Relaxed structures: Ca6GaAl

Films of Ca6GaAl with (100) faces were cut to different thicknesses. Each has the bulk's composition, and bare surfaces. Indices refer to the conventional cell of the ordered crystal (I4/mmm). On the tetragonal axes of the simpler crystal in which Al and Ga aren't told apart, (100) is of the type {110}. The in-plane lattice was held at the bulk's, and all atoms relaxed.

Ca6GaAl (I4/mmm), relaxed in PBEsol:
{"group": "I4/mmm", "cell": {"a": 5.242, "c": 18.759}, "sites": [["Al", "2b", 0, 0, 0.5], ["Ca", "4e", 0, 0, 0.251], ["Ca", "8g", 0, 0.5, 0.0946], ["Ga", "2a", 0, 0, 0]]}

The (100) surface of Ca6GaAl (I4/mmm), 5.2 Å film, relaxed in r2SCAN:
16
Lattice="19.1024 0 0 0 5.3156 0 0 0 15.6211" pbc="T T F"
Ca 1.897 0 6.429
Ca 17.205 0 6.429
Ca 7.689 0 6.507
Ca 11.413 0 6.507
Ca 4.769 2.658 6.489
Ca 14.333 2.658 6.489
Al 0 2.658 6.611
Ga 9.551 2.658 6.819
Ga 0 0 8.802
Al 9.551 0 9.01
Ca 4.782 0 9.132
Ca 14.321 0 9.132
Ca 1.862 2.658 9.114
Ca 17.24 2.658 9.114
Ca 7.654 2.658 9.192
Ca 11.449 2.658 9.192

The (100) surface of Ca6GaAl (I4/mmm), 5.2 Å film, relaxed in PBEsol:
16
Lattice="18.7589 0 0 0 5.2422 0 0 0 15.6211" pbc="T T F"
Ca 1.875 0 6.454
Ca 7.534 0 6.489
Ca 11.225 0 6.489
Ca 16.884 0 6.454
Ca 4.673 2.621 6.504
Ca 14.086 2.621 6.504
Al 0 2.621 6.676
Ga 9.379 2.621 6.828
Ga 0 0 8.793
Al 9.379 0 8.946
Ca 4.707 0 9.117
Ca 14.052 0 9.117
Ca 1.846 2.621 9.132
Ca 16.913 2.621 9.132
Ca 7.505 2.621 9.168
Ca 11.254 2.621 9.168

The (100) surface of Ca6GaAl (I4/mmm), 7.9 Å film, relaxed in r2SCAN:
24
Lattice="19.1024 0 0 0 5.3156 0 0 0 18.2422" pbc="T T F"
Ca 7.784 0 6.444
Ca 11.318 0 6.444
Ca 4.751 2.658 6.398
Ca 14.352 2.658 6.398
Ca 1.78 0 6.497
Ca 17.323 0 6.497
Al 0 2.658 6.481
Ga 9.551 2.658 6.607
Ga 0 0 9.121
Ca 4.815 0 9.121
Al 9.551 0 9.121
Ca 14.288 0 9.121
Ca 1.819 2.658 9.121
Ca 7.701 2.658 9.121
Ca 11.402 2.658 9.121
Ca 17.283 2.658 9.121
Ga 9.551 2.658 11.635
Ca 1.78 0 11.745
Ca 17.323 0 11.745
Ca 7.784 0 11.798
Ca 11.318 0 11.798
Al 0 2.658 11.761
Ca 4.751 2.658 11.845
Ca 14.352 2.658 11.845

The (100) surface of Ca6GaAl (I4/mmm), 7.9 Å film, relaxed in PBEsol:
24
Lattice="18.7589 0 0 0 5.2422 0 0 0 18.2422" pbc="T T F"
Ca 4.666 2.621 6.42
Ca 14.093 2.621 6.42
Ca 1.767 0 6.523
Ca 7.627 0 6.474
Ca 11.131 0 6.474
Ca 16.992 0 6.523
Al 0 2.621 6.558
Ga 9.379 2.621 6.673
Ga 0 0 9.121
Ca 4.727 0 9.121
Al 9.379 0 9.121
Ca 14.032 0 9.121
Ca 1.829 2.621 9.121
Ca 7.524 2.621 9.121
Ca 11.235 2.621 9.121
Ca 16.93 2.621 9.121
Ga 9.379 2.621 11.569
Ca 1.767 0 11.719
Ca 16.992 0 11.719
Al 0 2.621 11.684
Ca 7.627 0 11.769
Ca 11.131 0 11.769
Ca 4.666 2.621 11.822
Ca 14.093 2.621 11.822

The (100) surface of Ca6GaAl (I4/mmm), 10.5 Å film, relaxed in r2SCAN:
32
Lattice="19.1024 0 0 0 5.3156 0 0 0 20.8633" pbc="T T F"
Ca 7.721 0 6.433
Ca 11.381 0 6.433
Ca 4.752 2.658 6.388
Ca 14.35 2.658 6.388
Ca 1.838 0 6.486
Ca 17.264 0 6.486
Al 0 2.658 6.573
Ga 9.551 2.658 6.733
Ga 0 0 8.982
Al 9.551 0 8.98
Ca 4.805 0 9.055
Ca 14.297 0 9.055
Ca 1.821 2.658 9.141
Ca 17.281 2.658 9.141
Ca 7.708 2.658 9.177
Ca 11.395 2.658 9.177
Ca 1.843 0 11.686
Ca 7.73 0 11.722
Ca 11.373 0 11.722
Ca 17.259 0 11.686
Ca 4.746 2.658 11.808
Ca 14.357 2.658 11.808
Al 0 2.658 11.884
Ga 9.551 2.658 11.882
Ga 0 0 14.131
Al 9.551 0 14.29
Ca 1.83 2.658 14.431
Ca 7.713 2.658 14.378
Ca 11.389 2.658 14.378
Ca 17.273 2.658 14.431
Ca 4.799 0 14.475
Ca 14.303 0 14.475

The (100) surface of Ca6GaAl (I4/mmm), 10.5 Å film, relaxed in PBEsol:
32
Lattice="18.7589 0 0 0 5.2422 0 0 0 20.8633" pbc="T T F"
Ca 4.665 2.621 6.434
Ca 14.094 2.621 6.434
Ca 1.815 0 6.523
Ca 7.575 0 6.473
Ca 11.184 0 6.473
Ca 16.944 0 6.523
Al 0 2.621 6.648
Ga 9.379 2.621 6.786
Ga 0 0 9.004
Al 9.379 0 9.004
Ca 4.718 0 9.067
Ca 14.041 0 9.067
Ca 1.818 2.621 9.157
Ca 7.542 2.621 9.187
Ca 11.217 2.621 9.187
Ca 16.941 2.621 9.157
Ca 1.837 0 11.676
Ca 7.562 0 11.706
Ca 11.197 0 11.706
Ca 16.922 0 11.676
Ca 4.661 2.621 11.796
Ca 14.098 2.621 11.796
Al 0 2.621 11.859
Ga 9.379 2.621 11.859
Ga 0 0 14.077
Al 9.379 0 14.215
Ca 7.564 2.621 14.34
Ca 11.195 2.621 14.34
Ca 4.715 0 14.429
Ca 14.044 0 14.429
Ca 1.805 2.621 14.391
Ca 16.954 2.621 14.391

The (100) surface of Ca6GaAl (I4/mmm), 13.1 Å film, relaxed in r2SCAN:
40
Lattice="19.1024 0 0 0 5.3156 0 0 0 23.4844" pbc="T T F"
Ca 1.787 0 6.443
Ca 7.765 0 6.402
Ca 11.337 0 6.402
Ca 17.316 0 6.443
Al 0 2.658 6.442
Ca 4.752 2.658 6.359
Ca 14.351 2.658 6.359
Ga 9.551 2.658 6.601
Ca 4.802 0 9.033
Al 9.551 0 9.029
Ca 14.3 0 9.033
Ga 0 0 9.06
Ca 1.798 2.658 9.086
Ca 7.732 2.658 9.124
Ca 11.371 2.658 9.124
Ca 17.304 2.658 9.086
Ca 1.772 0 11.742
Ca 7.792 0 11.742
Ca 11.311 0 11.742
Ca 17.33 0 11.742
Al 0 2.658 11.742
Ca 4.745 2.658 11.742
Ga 9.551 2.658 11.742
Ca 14.357 2.658 11.742
Ga 0 0 14.424
Ca 1.798 2.658 14.398
Ca 7.732 2.658 14.361
Ca 11.371 2.658 14.361
Ca 17.304 2.658 14.398
Ca 4.802 0 14.452
Al 9.551 0 14.456
Ca 14.3 0 14.452
Ga 9.551 2.658 16.884
Ca 1.787 0 17.042
Ca 17.316 0 17.042
Al 0 2.658 17.042
Ca 7.765 0 17.083
Ca 11.337 0 17.083
Ca 4.752 2.658 17.125
Ca 14.351 2.658 17.125

The (100) surface of Ca6GaAl (I4/mmm), 13.1 Å film, relaxed in PBEsol:
40
Lattice="18.7589 0 0 0 5.2422 0 0 0 23.4844" pbc="T T F"
Ca 4.667 2.621 6.435
Ca 14.091 2.621 6.435
Ca 1.775 0 6.508
Ca 7.611 0 6.462
Ca 11.148 0 6.462
Ca 16.984 0 6.508
Al 0 2.621 6.552
Ga 9.379 2.621 6.687
Ga 0 0 9.092
Ca 4.718 0 9.069
Al 9.379 0 9.061
Ca 14.04 0 9.069
Ca 1.798 2.621 9.128
Ca 16.961 2.621 9.128
Ca 7.565 2.621 9.156
Ca 11.194 2.621 9.156
Ca 1.764 0 11.742
Ca 7.631 0 11.742
Ca 11.128 0 11.742
Ca 16.995 0 11.742
Al 0 2.621 11.742
Ca 4.664 2.621 11.742
Ga 9.379 2.621 11.742
Ca 14.095 2.621 11.742
Ca 7.565 2.621 14.328
Ca 11.194 2.621 14.328
Ga 0 0 14.392
Ca 4.718 0 14.415
Al 9.379 0 14.424
Ca 14.04 0 14.415
Ca 1.798 2.621 14.357
Ca 16.961 2.621 14.357
Ga 9.379 2.621 16.797
Al 0 2.621 16.933
Ca 1.775 0 16.977
Ca 7.611 0 17.022
Ca 11.148 0 17.022
Ca 16.984 0 16.977
Ca 4.667 2.621 17.049
Ca 14.091 2.621 17.049
